Relaxed structures: Rb2ZrCl6

In Rb2ZrCl6, every Zr atom was replaced by Ti, Mo or Hf. Each began in the structure of Rb2ZrCl6, and the atoms and the lattice relaxed within its symmetry.

Rb2ZrCl6 (Fm-3m), relaxed in PBE:
{"group": "Fm-3m", "cell": {"a": 10.466}, "sites": [["Cl", "24e", 0, 0, 0.2372], ["Rb", "8c", 0.25, 0.25, 0.25], ["Zr", "4a", 0, 0, 0]]}

Rb2MoCl6 (Fm-3m), spin-polarized, relaxed in PBE:
{"group": "Fm-3m", "cell": {"a": 10.267}, "sites": [["Cl", "24e", 0, 0, 0.2334], ["Mo", "4a", 0, 0, 0], ["Rb", "8c", 0.25, 0.25, 0.25]]}

Rb2TiCl6 (Fm-3m), held on the lattice of Rb2ZrCl6, relaxed in PBE:
{"group": "Fm-3m", "cell": {"a": 10.466}, "sites": [["Cl", "24e", 0, 0, 0.2261], ["Rb", "8c", 0.25, 0.25, 0.25], ["Ti", "4a", 0, 0, 0]]}
